Relaxed structures: WSSe

In WSSe, one S atom in 8 was replaced by As or Sb. All runs used one cell of 24 atoms, in which the atoms and the lattice relaxed.

Sb substituting for S in WSSe (P-6m2), 1 in 8, relaxed in PBE+D3(BJ) (VASP):
{"group": "P3m1", "cell": {"a": 6.481, "c": 12.487}, "sites": [["S", "1a", 0, 0, 0.3759], ["S", "3d", 0.0005, 0.5003, 0.6183], ["S", "3d", 0.502, 0.004, 0.3714], ["Sb", "1a", 0, 0, 0.6515], ["Se", "1c", "2/3", "1/3", 0.1383], ["Se", "1c", "2/3", "1/3", 0.8651], ["Se", "3d", 0.1665, 0.333, 0.1383], ["Se", "3d", 0.167, 0.3341, 0.866], ["W", "1a", 0, 0, 0.0015], ["W", "1c", "2/3", "1/3", 0.4962], ["W", "3d", 0.1694, 0.3389, 0.4945], ["W", "3d", 0.5003, 0.0005, 0.002]]}
